Relaxed structures: C2H6O2

In C2H6O2, every O atom was replaced by S, Se or Te. Each began in the structure of C2H6O2, and the atoms and the lattice relaxed within its symmetry.

C2H6O2 (P212121), relaxed in r2SCAN+D3(BJ):
{"group": "P2_12_12_1", "cell": {"a": 4.854, "b": 6.782, "c": 9.166}, "sites": [["C", "4a", 0.015, 0.4971, 0.8734], ["C", "4a", 0.0936, 0.48, 0.032], ["H", "4a", 0.0066, 0.3451, 0.0781], ["H", "4a", 0.0903, 0.0977, 0.2982], ["H", "4a", 0.0983, 0.3714, 0.8134], ["H", "4a", 0.1052, 0.6313, 0.8276], ["H", "4a", 0.1526, 0.8697, 0.1226], ["H", "4a", 0.1815, 0.5287, 0.5405], ["O", "4a", 0.0075, 0.1467, 0.3897], ["O", "4a", 0.2238, 0.0022, 0.1462]]}

C2H6O2 (P212121), relaxed in rVV10:
{"group": "P2_12_12_1", "cell": {"a": 4.908, "b": 6.771, "c": 9.237}, "sites": [["C", "4a", 0.0149, 0.4974, 0.8736], ["C", "4a", 0.0966, 0.4782, 0.0314], ["H", "4a", 0.0122, 0.3413, 0.0772], ["H", "4a", 0.089, 0.0952, 0.2967], ["H", "4a", 0.0979, 0.372, 0.812], ["H", "4a", 0.1013, 0.6342, 0.8283], ["H", "4a", 0.1514, 0.8686, 0.1228], ["H", "4a", 0.1793, 0.5293, 0.5385], ["O", "4a", 0.004, 0.1458, 0.3879], ["O", "4a", 0.2227, 0.0039, 0.1445]]}

C2H6O2 (P212121), relaxed in r2SCAN+rVV10:
{"group": "P2_12_12_1", "cell": {"a": 4.792, "b": 6.735, "c": 9.134}, "sites": [["C", "4a", 0.0242, 0.4903, 0.8726], ["C", "4a", 0.0998, 0.4783, 0.0327], ["H", "4a", 0.0101, 0.3437, 0.0807], ["H", "4a", 0.0927, 0.1011, 0.301], ["H", "4a", 0.1058, 0.3599, 0.8155], ["H", "4a", 0.1205, 0.6223, 0.8241], ["H", "4a", 0.1592, 0.8722, 0.1224], ["H", "4a", 0.1723, 0.5299, 0.5432], ["O", "4a", 0.0058, 0.1484, 0.3927], ["O", "4a", 0.2296, 0.0055, 0.1486]]}

C2H6S2 (P212121), relaxed in r2SCAN+D3(BJ):
{"group": "P2_12_12_1", "cell": {"a": 5.403, "b": 7.101, "c": 11.66}, "sites": [["C", "4a", 0.2177, 0.4524, 0.8508], ["C", "4a", 0.2334, 0.4408, 0.9805], ["H", "4a", 0.0762, 0.5323, 0.5073], ["H", "4a", 0.1638, 0.0234, 0.4425], ["H", "4a", 0.173, 0.6611, 0.313], ["H", "4a", 0.1825, 0.3023, 0.0128], ["H", "4a", 0.1833, 0.0858, 0.6681], ["H", "4a", 0.2065, 0.4152, 0.3191], ["S", "4a", 0.053, 0.616, 0.0569], ["S", "4a", 0.0901, 0.9232, 0.7091]]}

C2H6S2 (P212121), relaxed in rVV10:
{"group": "P2_12_12_1", "cell": {"a": 5.346, "b": 7.077, "c": 11.716}, "sites": [["C", "4a", 0.2142, 0.4545, 0.8509], ["C", "4a", 0.2352, 0.4416, 0.9805], ["H", "4a", 0.0701, 0.5309, 0.5057], ["H", "4a", 0.1562, 0.0128, 0.4232], ["H", "4a", 0.1751, 0.6589, 0.3113], ["H", "4a", 0.1845, 0.3018, 0.0132], ["H", "4a", 0.1982, 0.0851, 0.6625], ["H", "4a", 0.2115, 0.4109, 0.319], ["S", "4a", 0.0517, 0.6187, 0.0589], ["S", "4a", 0.1013, 0.9241, 0.7079]]}

C2H6S2 (P212121), relaxed in r2SCAN+rVV10:
{"group": "P2_12_12_1", "cell": {"a": 5.394, "b": 7.065, "c": 11.636}, "sites": [["C", "4a", 0.2192, 0.4516, 0.8507], ["C", "4a", 0.2339, 0.44, 0.9807], ["H", "4a", 0.0755, 0.5327, 0.508], ["H", "4a", 0.1649, 0.0228, 0.4426], ["H", "4a", 0.1709, 0.6625, 0.3129], ["H", "4a", 0.1827, 0.3006, 0.013], ["H", "4a", 0.1827, 0.0857, 0.6687], ["H", "4a", 0.2049, 0.4151, 0.3189], ["S", "4a", 0.0521, 0.6162, 0.0569], ["S", "4a", 0.089, 0.9222, 0.7098]]}

C2H6Se2 (P212121), relaxed in r2SCAN+D3(BJ):
{"group": "P2_12_12_1", "cell": {"a": 5.526, "b": 7.27, "c": 12.231}, "sites": [["C", "4a", 0.2266, 0.4446, 0.8513], ["C", "4a", 0.2427, 0.4326, 0.9743], ["H", "4a", 0.0728, 0.5377, 0.5007], ["H", "4a", 0.1655, 0.6648, 0.3142], ["H", "4a", 0.1712, 0.9984, 0.4404], ["H", "4a", 0.1932, 0.2979, 0.0058], ["H", "4a", 0.1938, 0.0817, 0.6684], ["H", "4a", 0.2061, 0.4248, 0.3202], ["Se", "4a", 0.0473, 0.6129, 0.055], ["Se", "4a", 0.0964, 0.9081, 0.7118]]}

C2H6Se2 (P212121), relaxed in rVV10:
{"group": "P2_12_12_1", "cell": {"a": 5.499, "b": 7.211, "c": 12.277}, "sites": [["C", "4a", 0.2299, 0.4419, 0.8531], ["C", "4a", 0.2434, 0.4302, 0.9763], ["H", "4a", 0.0706, 0.54, 0.504], ["H", "4a", 0.1611, 0.6696, 0.3163], ["H", "4a", 0.1736, 0.9944, 0.4314], ["H", "4a", 0.1907, 0.2944, 0.0084], ["H", "4a", 0.1972, 0.0829, 0.6683], ["H", "4a", 0.2014, 0.4258, 0.3218], ["Se", "4a", 0.0435, 0.6168, 0.0566], ["Se", "4a", 0.0982, 0.9053, 0.7127]]}

C2H6Se2 (P212121), relaxed in r2SCAN+rVV10:
{"group": "P2_12_12_1", "cell": {"a": 5.517, "b": 7.23, "c": 12.189}, "sites": [["C", "4a", 0.2284, 0.4439, 0.8511], ["C", "4a", 0.2433, 0.432, 0.9746], ["H", "4a", 0.0718, 0.5382, 0.5016], ["H", "4a", 0.1637, 0.6666, 0.3141], ["H", "4a", 0.1717, 0.9985, 0.4399], ["H", "4a", 0.1928, 0.0824, 0.6689], ["H", "4a", 0.1929, 0.2967, 0.0063], ["H", "4a", 0.2035, 0.4248, 0.3197], ["Se", "4a", 0.0471, 0.6141, 0.0549], ["Se", "4a", 0.0952, 0.9077, 0.7126]]}

C2H6Te2 (P212121), relaxed in r2SCAN+D3(BJ):
{"group": "P2_12_12_1", "cell": {"a": 5.75, "b": 7.545, "c": 13.167}, "sites": [["C", "4a", 0.2321, 0.4318, 0.8557], ["C", "4a", 0.2477, 0.4239, 0.97], ["H", "4a", 0.0751, 0.5464, 0.4948], ["H", "4a", 0.161, 0.6729, 0.3222], ["H", "4a", 0.1872, 0.9714, 0.4418], ["H", "4a", 0.2, 0.295, 0.0007], ["H", "4a", 0.2069, 0.0833, 0.6762], ["H", "4a", 0.2075, 0.4423, 0.3249], ["Te", "4a", 0.0376, 0.6106, 0.0547], ["Te", "4a", 0.1056, 0.8855, 0.7117]]}

C2H6Te2 (P212121), relaxed in rVV10:
{"group": "P2_12_12_1", "cell": {"a": 5.701, "b": 7.522, "c": 13.194}, "sites": [["C", "4a", 0.2385, 0.4303, 0.8555], ["C", "4a", 0.2465, 0.5773, 0.4701], ["H", "4a", 0.0676, 0.5456, 0.4957], ["H", "4a", 0.1536, 0.6756, 0.3217], ["H", "4a", 0.1907, 0.9671, 0.4404], ["H", "4a", 0.2008, 0.4426, 0.3243], ["H", "4a", 0.2056, 0.2926, 0.0012], ["H", "4a", 0.2086, 0.0851, 0.6775], ["Te", "4a", 0.0359, 0.612, 0.0555], ["Te", "4a", 0.1066, 0.8833, 0.7135]]}

C2H6Te2 (P212121), relaxed in r2SCAN+rVV10:
{"group": "P2_12_12_1", "cell": {"a": 5.734, "b": 7.527, "c": 13.104}, "sites": [["C", "4a", 0.2342, 0.4313, 0.8551], ["C", "4a", 0.2495, 0.4237, 0.97], ["H", "4a", 0.0728, 0.5465, 0.4952], ["H", "4a", 0.159, 0.6741, 0.3215], ["H", "4a", 0.1872, 0.9711, 0.4417], ["H", "4a", 0.2012, 0.2945, 0.001], ["H", "4a", 0.2046, 0.4426, 0.324], ["H", "4a", 0.2064, 0.0839, 0.6763], ["Te", "4a", 0.0381, 0.6113, 0.0547], ["Te", "4a", 0.1048, 0.8855, 0.7125]]}
